Relaxed structures: NbCo3

In NbCo3, every Nb atom was replaced by Ti, Mn or Mo. Each began in the structure of NbCo3, and the atoms and the lattice relaxed within its symmetry.

MnCo3 (Pm-3m), spin-polarized, relaxed in PBE (Quantum ESPRESSO) (doubtful):
{"group": "Pm-3m", "cell": {"a": 3.461}, "sites": [["Co", "3c", 0, 0.5, 0.5], ["Mn", "1a", 0, 0, 0]]}

MoCo3 (Pm-3m), spin-polarized, relaxed in PBEsol (VASP):
{"group": "Pm-3m", "cell": {"a": 3.541}, "sites": [["Co", "3c", 0, 0.5, 0.5], ["Mo", "1a", 0, 0, 0]]}

MoCo3 (Pm-3m), spin-polarized, relaxed in PBE (Quantum ESPRESSO):
{"group": "Pm-3m", "cell": {"a": 3.585}, "sites": [["Co", "3c", 0, 0.5, 0.5], ["Mo", "1a", 0, 0, 0]]}

MoCo3 (Pm-3m), held on the lattice of NbCo3, spin-polarized, relaxed in PBEsol (VASP):
{"group": "Pm-3m", "cell": {"a": 3.584}, "sites": [["Co", "3c", 0, 0.5, 0.5], ["Mo", "1a", 0, 0, 0]]}

MoCo3 (Pm-3m), held on the lattice of NbCo3, spin-polarized, relaxed in PBE (Quantum ESPRESSO):
{"group": "Pm-3m", "cell": {"a": 3.632}, "sites": [["Co", "3c", 0, 0.5, 0.5], ["Mo", "1a", 0, 0, 0]]}
